Computed properties of Bi2SbAsSe3Te3 (Pm)

Bi2SbAsSe3Te3 was derived from Bi2Sb2Se3Te3 (Pm; itself made from Sb2Te3 by substitution) by replacing 50% of the Sb by As in an ordered pattern.

The geometry is from PBE+D3(BJ) (VASP, 450 eV cutoff) under symmetry constraints. Single-point runs followed with the hybrid HSEsol (VASP). Values from the machine-learned potential PET-OMAD-S+D3(BJ) follow a separate relaxation.

Computing times, on virtual CPUs of a shared server
Method | k-points | One run
PBE+D3(BJ) (VASP) | 6×4×3 | 5.9 min on 1 CPU
r2SCAN+rVV10 (VASP) | 6×4×3 | 4.8 min on 2 CPUs
HSEsol (VASP) | 3×2×2 | 2.5 min on 6 CPUs
PET-OMAD-S+D3(BJ) | n/a | under 1 s on 1 CPU
One run is the wall time to compute the 10-atom cell from scratch, at fixed geometry with those k-points, plus any analysis of its bands, orbitals and charges, which differs between methods.

Spin-orbit coupling is left out of the properties listed below, though the crystal holds Bi and Te.

Property | Method and value
Band gap (eV) | PBE+D3(BJ) gives 0.00, HSEsol gives 0.27
Formation energy (eV/atom) | PBE+D3(BJ) gives −0.204, PET-OMAD-S+D3(BJ) gives −0.202
Volume per atom (Å³) | PBE+D3(BJ) gives 28.73, PET-OMAD-S+D3(BJ) gives 27.00
Bulk modulus (GPa) | PET-OMAD-S+D3(BJ) gives 50

It has no band gap in PBE+D3(BJ).

At 0 K, PET-OMAD-S+D3(BJ) finds no imaginary vibration in a supercell of 80 atoms. Its PBE+D3(BJ) energy of mixing from Bi2Sb2Se3Te3 and Bi2As2Se3Te3 in the Pm structure is −8 meV/atom.

The crystal is monoclinic (Pm). Its primitive cell in extended XYZ format, in Å:
10
Lattice="4.1496 0 0 0 7.1989 -0.0081 0 -2.4061 9.6215" pbc="T T T"
Se 0 -0.108 6.27
Se 0 4.728 9.599
Se 2.075 3.756 5.976
As 2.075 6.039 1.902
Sb 2.075 -1.254 7.813
Te 0 4.936 3.435
Te 2.075 1.011 3.697
Te 2.075 1.305 9.58
Bi 0 2.272 1.883
Bi 0 2.472 7.529

Sb has 5 Se at 2.83 to 3.00 and 1 Te at 3.11 Å.